Relaxed structures: TiV2CrN4

In TiV2CrN4, every Ti atom was replaced by Zr, Nb or Hf. Each began in the structure of TiV2CrN4, and the atoms and the lattice relaxed within its symmetry.

TiV2CrN4 (Cmmm), spin-polarized, unstable to distortion according to a learned potential, relaxed in r2SCAN (VASP) (doubtful):
{"group": "Cmmm", "cell": {"a": 5.858, "b": 8.479, "c": 2.957}, "sites": [["Cr", "2c", 0, 0.5, 0.5], ["N", "4g", 0.2475, 0.5, 0], ["N", "4j", 0, 0.2523, 0.5], ["Ti", "2d", 0, 0, 0.5], ["V", "4e", 0.25, 0.25, 0]]}

HfV2CrN4 (Cmmm), held on the lattice of TiV2CrN4, spin-polarized, relaxed in PBEsol (GPAW) (doubtful):
{"group": "Cmmm", "cell": {"a": 5.767, "b": 8.251, "c": 2.926}, "sites": [["Cr", "2c", 0, 0.5, 0.5], ["Hf", "2d", 0, 0, 0.5], ["N", "4g", 0.2317, 0.5, 0], ["N", "4j", 0, 0.2586, 0.5], ["V", "4e", 0.25, 0.25, 0]]}

HfV2CrN4 (Cmmm), held on the lattice of TiV2CrN4, spin-polarized, relaxed in r2SCAN (VASP) (doubtful):
{"group": "Cmmm", "cell": {"a": 5.857, "b": 8.479, "c": 2.957}, "sites": [["Cr", "2c", 0, 0.5, 0.5], ["Hf", "2d", 0, 0, 0.5], ["N", "4g", 0.2379, 0.5, 0], ["N", "4j", 0, 0.2568, 0.5], ["V", "4e", 0.25, 0.25, 0]]}
